Relaxed structures: Al2AsSb

One point defect at a time was put into Al2AsSb: Al vacancy (next to 1 As and 3 Sb); As vacancy; Sb vacancy. The perfect cell has 36 atoms. Its lattice was held, and the atoms relaxed.

A neutral Al vacancy (next to 1 As and 3 Sb) in Al2AsSb (P3m1), 36-atom cell, relaxed in PBEsol (VASP):
{"group": "R3m", "cell": {"a": 12.529, "c": 20.666}, "sites": [["Al", "3a", 0, 0, 0.0505], ["Al", "3a", 0, 0, 0.382], ["Al", "9b", 0.2122, 0.1061, 0.562], ["Al", "9b", 0.2208, 0.1104, 0.8927], ["Al", "9b", 0.2215, 0.4431, 0.8956], ["Al", "18c", 0.009, 0.3408, 0.3829], ["As", "3a", 0, 0, 0.2625], ["As", "3a", 0, 0, 0.6083], ["As", "3a", 0, 0, 0.9319], ["As", "18c", 0.0001, 0.3314, 0.5961], ["Sb", "9b", 0.184, 0.092, 0.7623], ["Sb", "9b", 0.2212, 0.4424, 0.766], ["Sb", "9b", 0.2221, 0.4441, 0.098]]}

A neutral As vacancy in Al2AsSb (P3m1), 36-atom cell, spin-polarized, relaxed in PBEsol (VASP):
{"group": "R3m", "cell": {"a": 12.529, "c": 20.666}, "sites": [["Al", "3a", 0, 0, 0.0495], ["Al", "3a", 0, 0, 0.3873], ["Al", "3a", 0, 0, 0.6584], ["Al", "9b", 0.2165, 0.1082, 0.5746], ["Al", "9b", 0.2176, 0.1088, 0.889], ["Al", "9b", 0.2204, 0.1102, 0.2292], ["Al", "18c", 0.0021, 0.3344, 0.0518], ["As", "3a", 0, 0, 0.2676], ["As", "3a", 0, 0, 0.9296], ["As", "18c", 0.0012, 0.3298, 0.9315], ["Sb", "9b", 0.2011, 0.1006, 0.7543], ["Sb", "9b", 0.2192, 0.1096, 0.4416], ["Sb", "9b", 0.2212, 0.1106, 0.1002]]}

A neutral Sb vacancy in Al2AsSb (P3m1), 36-atom cell, relaxed in PBEsol (VASP):
{"group": "R3m", "cell": {"a": 12.529, "c": 20.666}, "sites": [["Al", "3a", 0, 0, 0.1137], ["Al", "3a", 0, 0, 0.4435], ["Al", "3a", 0, 0, 0.8278], ["Al", "9b", 0.0843, 0.1685, 0.6069], ["Al", "9b", 0.1032, 0.5516, 0.6068], ["Al", "9b", 0.1084, 0.5542, 0.9361], ["Al", "18c", 0.0021, 0.3299, 0.4485], ["As", "9b", 0.1054, 0.5527, 0.4864], ["As", "9b", 0.1078, 0.2156, 0.4874], ["As", "9b", 0.11, 0.555, 0.8153], ["Sb", "3a", 0, 0, 0.3153], ["Sb", "3a", 0, 0, 0.9818], ["Sb", "18c", 0.0019, 0.3199, 0.652]]}
